Magnetic moments of Sr4PrMn5O15 (C2/m)

The starting structure is Materials Project mp-1218591.

Method
VASP relaxed the atoms and the lattice in PBE+U, with PBE PAW potentials (O, Mn_pv, Sr_sv, Pr_3), a 520 eV cutoff, Gaussian smearing of 0.05 eV, U = 3.9 eV on Mn d and 5×5×4 k-points along the computed cell's own vectors. r2SCAN was run once at that geometry, with no U, from the same starting spins. The spins are collinear and spin–orbit coupling is left out, so no moment has an orbital part. An atom's moment is the part within a sphere round it, so the atoms' moments needn't add up to the cell's. In a test, such moments on V to Ni lay typically 0.2 to 0.4 μB from measured ordered moments. In a test, a search of spin orders like the one below ended with antiparallel spins for three in four known antiferromagnets, and with parallel ones for seven in eight ferromagnets.

Computing times, on virtual CPUs of a shared server
Method | k-points | Work | Runs | Total CPU time
PBE+U (VASP) | 5×5×4 | 1 cell of 25 atoms, relaxed | 5 | 11 h
r2SCAN (VASP) | 5×5×4 | 1 cell of 25 atoms, fixed geometry | 1 | 4 h
A total includes any relaxation, mostly from another method's geometry, and further runs for band edges, spin states, other properties or references, whose cells and meshes can differ.

The 4f electrons of Pr are frozen in the core, as in Pr³⁺, so no computed moment includes theirs. By Hund's rules the free ion has 3.2 μB, from spin and orbit together, and a crystal's field can lower that. In a metal, r2SCAN tends to overstate moments. The PBE+U formation energy is against the pure elements, each relaxed by the same method but with no U on Mn. It includes the fitted corrections of Wang et al. (2021) that the Materials Project uses: −0.687 eV for each O and −1.668 eV for each Mn. In a test on known compounds, such values lay typically 0.05 eV per atom from measured enthalpies, and over 0.18 in one case of ten. It doesn't show whether the crystal is stable against other compounds.

Results
Property | Method and value
Net spin moment of the 25-atom cell, without the 4f electrons of Pr | PBE+U gives 16.00 μB, r2SCAN gives 15.99 μB
Formation energy | PBE+U gives −2.571 eV/atom
Volume | PBE+U gives 11.65 Å³ per atom

In PBE+U the state given has parallel spins, and no gap or one of under 0.1 eV. Its spins started with sizes of 5 μB on Mn. The crystal was first relaxed from a start with parallel spins, and two other patterns of signs were then tried at that geometry. The first state is the one given. The nearest other had antiparallel spins that don't cancel, with a net moment of 10.00 μB for this cell, and lay 19 meV per atom of Mn above it. An order that wasn't tried may lie lower. The relaxation kept the symmetry of the atoms and their starting spins. Any distortions of under 0.02 Å were then averaged out.

Structure
The crystal is monoclinic, C2/m (No. 12), with a = 16.471 Å, b = 5.480 Å, c = 6.712 Å, β = 105.9°. These and the sites are of the conventional cell, and the computed one has 25 atoms.

Element | Site | Position | Spin moment in PBE+U, without the 4f electrons of Pr (μB) | Spin moment in r2SCAN, without the 4f electrons of Pr (μB)
O | 8j | 0.0483, 0.2550, 0.2069 | −0.05 | 0.02
O | 8j | 0.1441, 0.2557, 0.5991 | −0.07 | 0.01
O | 4e | 1/4, 1/4, 0 | −0.04 | 0.03
O | 4i | 0.4019, 0, 0.1050 | −0.06 | 0.02
O | 4i | 0.2016, 0, 0.3080 | −0.04 | 0.04
O | 2c | 0, 0, 1/2 | −0.07 | 0.00
Mn | 2b | 0, 1/2, 0 | 3.26 | 3.01
Mn | 4i | 0.2995, 0, 0.1983 | 3.31 | 3.06
Mn | 4i | 0.1008, 0, 0.4006 | 3.26 | 3.01
Sr | 4i | 0.8997, 0, 0.0999 | 0.01 | 0.00
Sr | 4i | 0.6997, 0, 0.2995 | 0.01 | 0.00
Pr | 2d | 0, 1/2, 1/2 | 0.03 | 0.02